Crystal record: CoIn4Ni8 (C2/m)

CoIn4Ni8 was modelled from CoPd4Ni8 (C2/m) by replacing Pd by In.

How was it computed?
VASP relaxed the cell in PBEsol, with PBE PAW potentials (Co, Ni, In_d), a 450 eV cutoff, Gaussian smearing of 0.1 eV. A copy was also relaxed with the machine-learned potential MACE-MPA-0.

Computing times, on virtual CPUs of a shared Intel Xeon server
Method | k-points | One run
PBEsol (VASP) | 10×10×3 | not given
MACE-MPA-0 | n/a | under 1 s on 1 CPU
PBEsol+DMFT (w2dynamics) | 10×10×4 | 23 min on 16 CPUs
One run is the wall time to compute the 13-atom cell from scratch, at fixed geometry with those k-points, plus any analysis of its bands, orbitals and charges, which differs between methods. DMFT's k-points and times are for primitive cells, which can have fewer atoms, and one run covers its bands and all the iterations of its loop.

The density of states is a broadened average over interpolated bands, and can be 20% or more from the value at the Fermi level itself. The spins were started parallel, and another order may lie lower.

What does the calculation predict?
Property | PBEsol | MACE-MPA-0
Formation energy (eV/atom) | −0.009 | 0.013
Spin moment per atom (μB) | 0.19 | n/a
Volume per atom (Å³) | 13.15 | 13.73
Bulk modulus (GPa) | n/a | 136
Density of states within 0.4 eV of E_F (states/eV per atom) | 1.02 | n/a

It has no band gap in PBEsol, and the states at the Fermi level are mainly Ni d and Co d. Dynamical mean-field theory (PBEsol+DMFT in w2dynamics; U = 7.3 eV and J = 0.88 eV on Co d; U = 8.5 eV and J = 0.93 eV on Ni d) describes the paramagnet at 600 K. Such results depend on U and J. The paramagnet is a metal whose quasiparticles are damped, so its mass enhancement is rough. It has a mass enhancement of 2.5 and unscreened d moments of up to 1.3 μB.

What is known of its stability?
At 0 K, MACE-MPA-0 finds no imaginary vibration in a supercell of 52 atoms.

Where are the atoms?
The crystal is monoclinic, C2/m (No. 12), with a = 8.273 Å, b = 3.775 Å, c = 10.969 Å, β = 93.4°. Its sites are Co 2a (0, 0, 0); Ni 4i (0.078, 0, 0.7830), 4i (0.236, 0, 0.2979), 4i (0.307, 0, 0.0718), 4i (0.540, 0, 0.3765); In 4i (0.151, 0, 0.5582), 4i (0.615, 0, 0.1523).